Relaxed structures: LaZrNO2

The crystal structure of LaZrNO2 was changed from Pmma to I212121 or Imma. The composition was held, and the atoms and the lattice relaxed within each structure's symmetry.

LaZrNO2 (Imma), unstable to distortion according to a learned potential, relaxed in PBEsol (VASP):
{"group": "Imma", "cell": {"a": 5.739, "b": 8.321, "c": 5.804}, "sites": [["La", "4e", 0, 0.25, 0.994], ["N", "4e", 0, 0.25, 0.3952], ["O", "8g", 0.25, 0.0583, 0.75], ["Zr", "4b", 0, 0, 0.5]]}
